Relaxed structures: SnO2

In SnO2, every O atom was replaced by S or Se. Each began in the structure of SnO2, and the atoms and the lattice relaxed within its symmetry.

SnS2 (P42/mnm), unstable to distortion according to a learned potential, relaxed in PBEsol (VASP):
{"group": "P4_2/mnm", "cell": {"a": 6.077, "c": 3.777}, "sites": [["S", "4f", 0.1931, 0.8069, 0.5], ["Sn", "2a", 0, 0, 0]]}

SnS2 (P42/mnm), unstable to distortion according to a learned potential, relaxed in SCAN (VASP):
{"group": "P4_2/mnm", "cell": {"a": 6.094, "c": 3.778}, "sites": [["S", "4f", 0.1921, 0.8079, 0.5], ["Sn", "2a", 0, 0, 0]]}

SnS2 (P42/mnm), unstable to distortion according to a learned potential, relaxed in LDA (CP2K):
{"group": "P4_2/mnm", "cell": {"a": 6.023, "c": 3.754}, "sites": [["S", "4f", 0.1926, 0.8074, 0.5], ["Sn", "2a", 0, 0, 0]]}

SnSe2 (P42/mnm), unstable to distortion according to a learned potential, relaxed in PBEsol (VASP):
{"group": "P4_2/mnm", "cell": {"a": 6.429, "c": 3.985}, "sites": [["Se", "4f", 0.1946, 0.8054, 0.5], ["Sn", "2a", 0, 0, 0]]}

SnSe2 (P42/mnm), unstable to distortion according to a learned potential, relaxed in PBE+D3(BJ) (Quantum ESPRESSO):
{"group": "P4_2/mnm", "cell": {"a": 6.415, "c": 4.02}, "sites": [["Se", "4f", 0.1953, 0.8047, 0.5], ["Sn", "2a", 0, 0, 0]]}

SnSe2 (P42/mnm), unstable to distortion according to a learned potential, relaxed in SCAN (VASP):
{"group": "P4_2/mnm", "cell": {"a": 6.475, "c": 3.981}, "sites": [["Se", "4f", 0.1929, 0.8071, 0.5], ["Sn", "2a", 0, 0, 0]]}

SnSe2 (P42/mnm), unstable to distortion according to a learned potential, relaxed in LDA (CP2K):
{"group": "P4_2/mnm", "cell": {"a": 6.387, "c": 3.956}, "sites": [["Se", "4f", 0.1941, 0.8059, 0.5], ["Sn", "2a", 0, 0, 0]]}
